Relaxed structures: AgAlTe2

In AgAlTe2, every Ag atom was replaced by Na, K, Cu or Au. Each began in the structure of AgAlTe2, and the atoms and the lattice relaxed within its symmetry.

KAlTe2 (P3m1), held on the lattice of AgAlTe2, relaxed in PBEsol (VASP):
{"group": "P3m1", "cell": {"a": 4.406, "c": 7.25}, "sites": [["Al", "1a", 0, 0, 0.5033], ["K", "1b", "1/3", "2/3", 0.9852], ["Te", "1a", 0, 0, 0.177], ["Te", "1b", "1/3", "2/3", 0.5828]]}
